Relaxed structures: GeSiC2

In GeSiC2, every Ge atom was replaced by Ti, Sn, Hf or Pb. Each began in the structure of GeSiC2, and the atoms and the lattice relaxed within its symmetry.

GeSiC2 (P-6m2), relaxed in r2SCAN+rVV10 (VASP):
{"group": "P-6m2", "cell": {"a": 3.15, "c": 6.987}, "sites": [["C", "1d", "1/3", "2/3", 0.5], ["C", "1e", "2/3", "1/3", 0], ["Ge", "1f", "2/3", "1/3", 0.5], ["Si", "1a", 0, 0, 0]]}

TiSiC2 (P-6m2), unstable to distortion according to a learned potential, relaxed in rev-vdW-DF2 (VASP):
{"group": "P-6m2", "cell": {"a": 3.32, "c": 4.792}, "sites": [["C", "1d", "1/3", "2/3", 0.5], ["C", "1e", "2/3", "1/3", 0], ["Si", "1a", 0, 0, 0], ["Ti", "1f", "2/3", "1/3", 0.5]]}

TiSiC2 (P-6m2), unstable to distortion according to a learned potential, relaxed in LDA (GPAW):
{"group": "P-6m2", "cell": {"a": 3.287, "c": 4.68}, "sites": [["C", "1d", "1/3", "2/3", 0.5], ["C", "1e", "2/3", "1/3", 0], ["Si", "1a", 0, 0, 0], ["Ti", "1f", "2/3", "1/3", 0.5]]}

SnSiC2 (P-6m2), unstable to distortion according to a learned potential, relaxed in r2SCAN+rVV10 (VASP):
{"group": "P-6m2", "cell": {"a": 3.368, "c": 6.935}, "sites": [["C", "1d", "1/3", "2/3", 0.5], ["C", "1e", "2/3", "1/3", 0], ["Si", "1a", 0, 0, 0], ["Sn", "1f", "2/3", "1/3", 0.5]]}

HfSiC2 (P-6m2), unstable to distortion according to a learned potential, relaxed in rev-vdW-DF2 (VASP):
{"group": "P-6m2", "cell": {"a": 3.502, "c": 4.917}, "sites": [["C", "1d", "1/3", "2/3", 0.5], ["C", "1e", "2/3", "1/3", 0], ["Hf", "1f", "2/3", "1/3", 0.5], ["Si", "1a", 0, 0, 0]]}

HfSiC2 (P-6m2), unstable to distortion according to a learned potential, relaxed in LDA (GPAW):
{"group": "P-6m2", "cell": {"a": 3.461, "c": 4.841}, "sites": [["C", "1d", "1/3", "2/3", 0.5], ["C", "1e", "2/3", "1/3", 0], ["Hf", "1f", "2/3", "1/3", 0.5], ["Si", "1a", 0, 0, 0]]}

PbSiC2 (P-6m2), unstable to distortion according to a learned potential, relaxed in r2SCAN+rVV10 (VASP) (doubtful: two programs disagree under rev-vdW-DF2):
{"group": "P-6m2", "cell": {"a": 3.454, "c": 7.043}, "sites": [["C", "1d", "1/3", "2/3", 0.5], ["C", "1e", "2/3", "1/3", 0], ["Pb", "1f", "2/3", "1/3", 0.5], ["Si", "1a", 0, 0, 0]]}

PbSiC2 (P-6m2), unstable to distortion according to a learned potential, relaxed in rev-vdW-DF2 (VASP) (doubtful: two programs disagree under rev-vdW-DF2):
{"group": "P-6m2", "cell": {"a": 3.475, "c": 6.983}, "sites": [["C", "1d", "1/3", "2/3", 0.5], ["C", "1e", "2/3", "1/3", 0], ["Pb", "1f", "2/3", "1/3", 0.5], ["Si", "1a", 0, 0, 0]]}

PbSiC2 (P-6m2), unstable to distortion according to a learned potential, relaxed in LDA (GPAW):
{"group": "P-6m2", "cell": {"a": 3.426, "c": 6.822}, "sites": [["C", "1d", "1/3", "2/3", 0.5], ["C", "1e", "2/3", "1/3", 0], ["Pb", "1f", "2/3", "1/3", 0.5], ["Si", "1a", 0, 0, 0]]}

SnSiC2 (P-6m2), held on the lattice of GeSiC2, relaxed in r2SCAN+rVV10 (VASP):
{"group": "P-6m2", "cell": {"a": 3.15, "c": 6.984}, "sites": [["C", "1d", "1/3", "2/3", 0.5], ["C", "1e", "2/3", "1/3", 0], ["Si", "1a", 0, 0, 0], ["Sn", "1f", "2/3", "1/3", 0.5]]}

SnSiC2 (P-6m2), held on the lattice of GeSiC2, relaxed in LDA (GPAW):
{"group": "P-6m2", "cell": {"a": 3.15, "c": 6.713}, "sites": [["C", "1d", "1/3", "2/3", 0.5], ["C", "1e", "2/3", "1/3", 0], ["Si", "1a", 0, 0, 0], ["Sn", "1f", "2/3", "1/3", 0.5]]}
